Relaxed structures: Bi2Te3

One point defect at a time was put into Bi2Te3: Te vacancy (3-fold site); Bi-on-Te antisite (6-fold site); Bi vacancy. The perfect cell has 35 atoms. Its lattice was held, and the atoms relaxed.

A neutral Te vacancy (3-fold site) in Bi2Te3 (R-3m), 35-atom cell, relaxed in PBE+D3(BJ):
{"group": "R3", "cell": {"a": 11.607, "c": 30.276}, "sites": [["Bi", "3a", 0, 0, 0.0274], ["Bi", "3a", 0, 0, 0.8295], ["Bi", "9b", 0.0438, 0.219, 0.6951], ["Bi", "9b", 0.0462, 0.2379, 0.4955], ["Bi", "9b", 0.1413, 0.7093, 0.8286], ["Bi", "9b", 0.1445, 0.7168, 0.0279], ["Te", "3a", 0, 0, 0.2199], ["Te", "3a", 0, 0, 0.4287], ["Te", "9b", 0.0389, 0.237, 0.0934], ["Te", "9b", 0.0506, 0.24, 0.8858], ["Te", "9b", 0.0515, 0.2437, 0.3055], ["Te", "9b", 0.141, 0.7139, 0.429], ["Te", "9b", 0.1421, 0.7192, 0.6385], ["Te", "9b", 0.146, 0.7136, 0.2196]]}

A neutral Bi-on-Te antisite (6-fold site) in Bi2Te3 (R-3m), 35-atom cell, relaxed in PBE+D3(BJ):
{"group": "R-3", "cell": {"a": 11.607, "c": 30.276}, "sites": [["Bi", "3a", 0, 0, 0], ["Bi", "6c", 0, 0, 0.4009], ["Bi", "18f", 0.0476, 0.2366, 0.0667], ["Bi", "18f", 0.048, 0.2388, 0.2662], ["Te", "6c", 0, 0, 0.209], ["Te", "18f", 0.0476, 0.238, 0.8755], ["Te", "18f", 0.0476, 0.2382, 0.6666], ["Te", "18f", 0.0507, 0.2379, 0.4586]]}

A neutral Bi vacancy in Bi2Te3 (R-3m), 35-atom cell, spin-polarized, relaxed in PBE+D3(BJ):
{"group": "R3", "cell": {"a": 11.607, "c": 30.276}, "sites": [["Bi", "3a", 0, 0, 0.7423], ["Bi", "9b", 0.0472, 0.2393, 0.4088], ["Bi", "9b", 0.0503, 0.2438, 0.2109], ["Bi", "9b", 0.1326, 0.7014, 0.744], ["Bi", "9b", 0.1441, 0.7213, 0.544], ["Te", "3a", 0, 0, 0.1423], ["Te", "3a", 0, 0, 0.3517], ["Te", "3a", 0, 0, 0.9331], ["Te", "9b", 0.0398, 0.2368, 0.0169], ["Te", "9b", 0.0459, 0.2357, 0.6011], ["Te", "9b", 0.0505, 0.2393, 0.8088], ["Te", "9b", 0.1413, 0.7139, 0.9338], ["Te", "9b", 0.1419, 0.7142, 0.3517], ["Te", "9b", 0.1466, 0.7133, 0.1427]]}
